Rh8Ge (I4/mmm)

This crystal was built from Pd8Ge (I4/mmm) by replacing Pd by Rh.

We optimised the atoms and lattice with plane-wave r2SCAN, keeping the symmetry. For comparison we relaxed it with the hybrid HSE06, PBEsol and the machine-learned potential PET-MAD-S 1.6.

Computing times, on virtual CPUs of a shared AMD EPYC server
Method | k-points | One run
r2SCAN | 8×8×8 | 56 s on 1 CPU
PBEsol | 8×8×8 | 38 s on 1 CPU
r2SCAN+rVV10 | 8×8×8 | 32 s on 1 CPU
HSE06 | 8×8×8 | 58 s on 12 CPUs
HSE12 | 8×8×8 | 54 s on 12 CPUs
PET-MAD-S 1.6 | n/a | under 1 s on 1 CPU
One run is the wall time to compute the 9-atom cell from scratch, at fixed geometry with those k-points, plus any analysis of its bands, orbitals and charges, which differs between methods.

HSE06 tends to make a metal's bands too wide and its moments too large, so a GGA is often nearer to measurement. The density of states is a broadened average over interpolated bands, and can be 20% or more from the value at the Fermi level itself.

Formation energy (eV/atom): r2SCAN gives −0.057, HSE06 gives −0.108, PBEsol gives −0.069, PET-MAD-S 1.6 gives −0.056
Volume per atom (Å³): r2SCAN gives 13.78, HSE06 gives 13.56, PBEsol gives 13.58, PET-MAD-S 1.6 gives 13.77
Bulk modulus (GPa): r2SCAN gives 263, PBEsol gives 275, PET-MAD-S 1.6 gives 228
Density of states at E_F (states/eV per atom): r2SCAN gives 1.44, HSE06 gives 0.98, PBEsol gives 1.46
Shear modulus (GPa): r2SCAN gives 96, PBEsol gives 105, PET-MAD-S 1.6 gives 97
Debye temperature from elasticity (K): r2SCAN gives 394, PBEsol gives 411, PET-MAD-S 1.6 gives 395

It has no band gap in r2SCAN, and the states at the Fermi level are mainly Rh d. It has none in HSE06 or HSE12 either.

At 0 K, PBEsol finds no imaginary vibration at the zone centre.

The crystal is tetragonal (I4/mmm). Its primitive cell in extended XYZ format, in Å:
9
Lattice="-4.0306 4.0306 1.9087 4.0306 -4.0306 1.9087 4.0306 4.0306 -1.9087" pbc="T T T"
Ge 0 0 0
Rh 2.687 2.687 0
Rh 1.344 1.344 1.909
Rh 1.344 -1.344 1.909
Rh -1.344 1.344 1.909
Rh 2.684 0 0
Rh 5.377 0 0
Rh 0 2.684 0
Rh 0 5.377 0